Relaxed structures: Ti5Ga4

One point defect at a time was put into Ti5Ga4: Ti vacancy (14-fold site); Ti vacancy (11-fold site); Ga vacancy (8-fold site). The perfect cell has 36 atoms. Its lattice was held, and the atoms relaxed.

A neutral Ti vacancy (14-fold site) in Ti5Ga4 (P63/mcm), 36-atom cell, relaxed in r2SCAN:
{"group": "P312", "cell": {"a": 7.822, "c": 10.788}, "sites": [["Ga", "1a", 0, 0, 0], ["Ga", "1b", 0, 0, 0.5], ["Ga", "2g", 0, 0, 0.2478], ["Ga", "6l", 0.0003, 0.3791, 0.3744], ["Ga", "6l", 0.3784, 0.0066, 0.8743], ["Ti", "1d", "1/3", "2/3", 0.5], ["Ti", "1e", "2/3", "1/3", 0], ["Ti", "1f", "2/3", "1/3", 0.5], ["Ti", "2h", "1/3", "2/3", 0.2407], ["Ti", "2i", "2/3", "1/3", 0.2515], ["Ti", "6l", 0.0036, 0.287, 0.6258], ["Ti", "6l", 0.0048, 0.2909, 0.1236]]}

A neutral Ti vacancy (14-fold site) in Ti5Ga4 (P63/mcm), 36-atom cell, relaxed in PBEsol:
{"group": "P312", "cell": {"a": 7.781, "c": 10.669}, "sites": [["Ga", "1a", 0, 0, 0], ["Ga", "1b", 0, 0, 0.5], ["Ga", "2g", 0, 0, 0.2476], ["Ga", "6l", 0.3767, 0.0072, 0.8744], ["Ga", "6l", 0.3774, 0.0001, 0.3746], ["Ti", "1d", "1/3", "2/3", 0.5], ["Ti", "1e", "2/3", "1/3", 0], ["Ti", "1f", "2/3", "1/3", 0.5], ["Ti", "2h", "1/3", "2/3", 0.2422], ["Ti", "2i", "2/3", "1/3", 0.2516], ["Ti", "6l", 0.0038, 0.2888, 0.6259], ["Ti", "6l", 0.0058, 0.2943, 0.1238]]}

A neutral Ti vacancy (11-fold site) in Ti5Ga4 (P63/mcm), 36-atom cell, relaxed in r2SCAN:
{"group": "Amm2", "cell": {"a": 10.788, "b": 13.549, "c": 7.822}, "sites": [["Ga", "2a", 0, 0, 0.4008], ["Ga", "2b", 0.5, 0, 0.3829], ["Ga", "4c", 0.1151, 0, 0.9439], ["Ga", "4c", 0.2465, 0, 0.6229], ["Ga", "4c", 0.3737, 0, 0.0149], ["Ga", "4d", 0, 0.1769, 0.807], ["Ga", "4e", 0.5, 0.1903, 0.8153], ["Ga", "8f", 0.2487, 0.1882, 0.1921], ["Ti", "2b", 0.5, 0, 0.7297], ["Ti", "4c", 0.2304, 0, 0.2788], ["Ti", "4d", 0, 0.1352, 0.1502], ["Ti", "4e", 0.5, 0.1463, 0.1425], ["Ti", "8f", 0.1266, 0.1721, 0.4914], ["Ti", "8f", 0.2624, 0.1457, 0.8648], ["Ti", "8f", 0.3733, 0.1655, 0.5073]]}

A neutral Ti vacancy (11-fold site) in Ti5Ga4 (P63/mcm), 36-atom cell, relaxed in PBEsol:
{"group": "Amm2", "cell": {"a": 10.669, "b": 13.477, "c": 7.781}, "sites": [["Ga", "2a", 0, 0, 0.5978], ["Ga", "2b", 0.5, 0, 0.6206], ["Ga", "4c", 0.1162, 0, 0.0475], ["Ga", "4c", 0.241, 0, 0.3752], ["Ga", "4c", 0.3733, 0, 0.9902], ["Ga", "4d", 0, 0.1744, 0.192], ["Ga", "4e", 0.5, 0.1897, 0.185], ["Ga", "8f", 0.25, 0.187, 0.8089], ["Ti", "2b", 0.5, 0, 0.2773], ["Ti", "4c", 0.2342, 0, 0.7183], ["Ti", "4d", 0, 0.1378, 0.8476], ["Ti", "4e", 0.5, 0.1456, 0.8568], ["Ti", "8f", 0.1268, 0.1731, 0.5081], ["Ti", "8f", 0.2603, 0.1473, 0.1368], ["Ti", "8f", 0.3728, 0.1651, 0.4943]]}

A neutral Ga vacancy (8-fold site) in Ti5Ga4 (P63/mcm), 36-atom cell, relaxed in r2SCAN:
{"group": "P-31m", "cell": {"a": 7.822, "c": 10.788}, "sites": [["Ga", "1b", 0, 0, 0.5], ["Ga", "2e", 0, 0, 0.2453], ["Ga", "6k", 0, 0.3764, 0.3713], ["Ga", "6k", 0, 0.379, 0.8748], ["Ti", "2c", "1/3", "2/3", 0], ["Ti", "2d", "1/3", "2/3", 0.5], ["Ti", "4h", "1/3", "2/3", 0.2502], ["Ti", "6k", 0, 0.2783, 0.1185], ["Ti", "6k", 0, 0.2866, 0.6231]]}

A neutral Ga vacancy (8-fold site) in Ti5Ga4 (P63/mcm), 36-atom cell, relaxed in PBEsol:
{"group": "P-31m", "cell": {"a": 7.781, "c": 10.669}, "sites": [["Ga", "1b", 0, 0, 0.5], ["Ga", "2e", 0, 0, 0.2502], ["Ga", "6k", 0, 0.3735, 0.3692], ["Ga", "6k", 0, 0.3822, 0.875], ["Ti", "2c", "1/3", "2/3", 0], ["Ti", "2d", "1/3", "2/3", 0.5], ["Ti", "4h", "1/3", "2/3", 0.2503], ["Ti", "6k", 0, 0.2712, 0.1166], ["Ti", "6k", 0, 0.2903, 0.6223]]}
